Crystal record: Ca2NBr (R3m)

The starting structure is a calculated one from the Alexandria database (agm005105204).

VASP relaxed the cell in r2SCAN, with PBE PAW potentials (N, Ca_sv, Br), a 520 eV cutoff, Gaussian smearing of 0.02 eV. That geometry also served for G0W0@r2SCAN (VASP).

Computing times, on virtual CPUs of a shared Intel Xeon server
Method | k-points | One run
r2SCAN (VASP) | 9×9×9 | not given
v2-sregTM (VASP) | 9×9×9 | not given
GLLB-SC (GPAW) | 9×9×9 | 9.6 min on 2 CPUs
HSE06 (Quantum ESPRESSO) | 5×5×5 | not given
RS-DDH (VASP) | 5×5×5 | not given
G0W0@r2SCAN (VASP) | 4×4×4 | not given
evGW0@PBEsol (VASP) | 4×4×4 | not given
One run is the wall time to compute the 4-atom cell from scratch, at fixed geometry with those k-points, plus any analysis of its bands, orbitals and charges, which differs between methods. One run of RS-DDH (VASP) leaves out the run for its permittivity.

The G0W0@r2SCAN gap is rough, as its basis and k-mesh aren't fully converged. The formation energy's elemental references include the Br2 molecule. For the thermal conductivity, force constants were fitted to randomly displaced supercells, with k-meshes of their own, for the phonons' Boltzmann equation with three-phonon, four-phonon and isotope scattering. The crystal is perfect, ordered and at its 0 K volume, and conduction and scattering by electrons are left out. With r2SCAN or PBEsol, half of about 90 measured crystals came within a fifth and nine in ten within a factor of 2, not counting the softest and most anharmonic, for which no value is given. Where no program gave Born charges under r2SCAN, PBEsol's were used, which in eleven tests changed a value by up to 4%. A learned potential lacks long-range dipole forces, and is typically 10 to 25% from DFT.

Trigonal, R3m (No. 160, hexagonal axes), with a = 3.687 Å, c = 20.981 Å
N 3a (0, 0, 0.3916)
Ca 3a (0, 0, 0.9997), 3a (0, 0, 0.7837)
Br 3a (0, 0, 0.5607)

Band gap (eV): r2SCAN gives 2.87, G0W0@r2SCAN gives 3.68
Formation energy (eV/atom): r2SCAN gives −1.665
Volume per atom (Å³): r2SCAN gives 20.58
Mean lattice thermal conductivity at 300 K (W/(m K)): r2SCAN gives 5.18

In r2SCAN the gap is direct; the valence edge is mainly N p; the conduction edge is mainly Ca d. The self-consistent evGW0@PBEsol in the program VASP gives a band gap of 3.55 eV. GLLB-SC in the program GPAW disagrees on the band gap, giving 5.02 eV.

At 0 K, r2SCAN finds no imaginary vibration at the zone centre.